V6CrGa (Pm-3)

The starting structure is a calculated one from the Open Quantum Materials Database.

Our DFT code relaxed the cell in r2SCAN, with our DFT code's soft PAW datasets, plane waves to 500 eV, Gaussian smearing of 0.1 eV. A copy was also relaxed with the hybrid HSE06 (our DFT code) and the machine-learned potential MACE-MPA-0.

Computing times, on virtual CPUs of a shared AMD EPYC server
Method | k-points | One run
r2SCAN (our DFT code) | 9×9×9 | 41 s on 1 CPU
v2-sregTM (VASP) | 9×9×9 | not given
r2SCAN (our DFT code, second run) | 9×9×9 | 24 s on 1 CPU
HSE06 (our DFT code) | 7×7×7 | 38 s on 6 CPUs
MACE-MPA-0 | n/a | under 1 s on 1 CPU
One run is the wall time to compute the 8-atom cell from scratch, at fixed geometry with those k-points, plus any analysis of its bands, orbitals and charges, which differs between methods.

The properties listed below are for a state with no moment on Cr. HSE06 tends to make a metal's bands too wide and its moments too large, so a GGA is often nearer to measurement. The density of states is a broadened average over interpolated bands, and can be 20% or more from the value at the Fermi level itself.

Cubic, Pm-3 (No. 200), with a = 4.710 Å
V 6f (0, 1/2, 0.241)
Cr 1a (0, 0, 0)
Ga 1b (1/2, 1/2, 1/2)

At 0 K, PBEsol in our DFT code finds no imaginary vibration at the zone centre.

Property | r2SCAN | HSE06 | MACE-MPA-0
Formation energy (eV/atom) | −0.104 | −0.006 | −0.089
Volume per atom (Å³) | 13.06 | 12.85 | 13.13
Bulk modulus (GPa) | 198 | n/a | 119
Density of states within 0.4 eV of E_F (states/eV per atom) | 1.02 | 0.72 | n/a
Shear modulus (GPa) | 80 | n/a | 53
Debye temperature from elasticity (K) | 487 | n/a | 394

It has no band gap in r2SCAN, and the states at the Fermi level are mainly V d. It has none in HSE06 either.